Ag3Mn3VTe8 (R-3m)

This crystal was modelled from Ag3Mn3VSe8 (R-3m) by replacing Se by Te.

The geometry is from PBEsol (our DFT code, 420 eV cutoff) under symmetry constraints. Values from the machine-learned potential PET-OMat-S and r2SCAN (our DFT code) follow a separate relaxation.

Computing times, on virtual CPUs of a shared AMD EPYC server
Method | k-points | One run
PBEsol (our DFT code) | 5×5×5 | 2 min on 2 CPUs
r2SCAN (our DFT code) | 5×5×5 | 90 s on 2 CPUs
HLE17 (VASP) | 5×5×5 | not given
HSE06 (VASP) | 3×3×3 | not given
PET-OMat-S | n/a | under 1 s on 1 CPU
PBEsol+DMFT (w2dynamics) | 6×6×6 | not given
One run is the wall time to compute the 15-atom cell from scratch, at fixed geometry with those k-points, plus any analysis of its bands, orbitals and charges, which differs between methods. DMFT's k-points and times are for primitive cells, which can have fewer atoms, and one run covers its bands and all the iterations of its loop.

The formation energy's elemental references include antiferromagnetic fcc Mn. Bulk Ag3Mn3VTe8 was computed with parallel spins. At its relaxed geometry under PBEsol, the lower of two antiparallel starts ends about 15 meV per magnetic atom higher, and no other order was tried.

The crystal is trigonal (R-3m). Its primitive cell in fractional coordinates:
a, b, c = 8.276, 8.276, 8.276 Å; α, β, γ = 55.55°, 55.55°, 55.55°
V 0 0 0
Mn 0.5 0.5 0
Mn 0 0.5 0.5
Mn 0.5 0 0.5
Te 0.258 0.258 0.258
Te 0.742 0.742 0.742
Te 0.2413 0.7447 0.2413
Te 0.7587 0.2553 0.7587
Te 0.2413 0.2413 0.7447
Te 0.7587 0.7587 0.2553
Te 0.7447 0.2413 0.2413
Te 0.2553 0.7587 0.7587
Ag 0 0 0.5
Ag 0.5 0 0
Ag 0 0.5 0

Property | PBEsol | PET-OMat-S | r2SCAN
Formation energy (eV/atom) | −0.072 | −0.154 | −0.331
Spin moment per atom (μB) | 0.87 | n/a | 0.89
Volume per atom (Å³) | 23.97 | 25.59 | 25.66
Bulk modulus (GPa) | 53 | 46 | 49

It has no band gap in PBEsol, and the states at the Fermi level are mainly Te p, V d and Mn d. Local-orbital LDA in the program CP2K has no result, as it failed a test of convergence. The hybrid HSE06 in our DFT code has no result, as its electronic state failed the program's own checks. Dynamical mean-field theory (PBEsol+DMFT in w2dynamics; U = 6 eV and J = 0.76 eV on Mn d; U = 4.9 eV and J = 0.64 eV on V d; a static U of 2 eV on Te p) describes the paramagnet at 600 K. Such results depend on U and J, and some true Mott insulators stay metals. The paramagnet is a bad metal, in which d electrons of Mn scatter too strongly to form quasiparticles, so it has no mass enhancement. It has unscreened d moments of up to 3.6 μB.

At 0 K, PBEsol finds no imaginary vibration at the zone centre.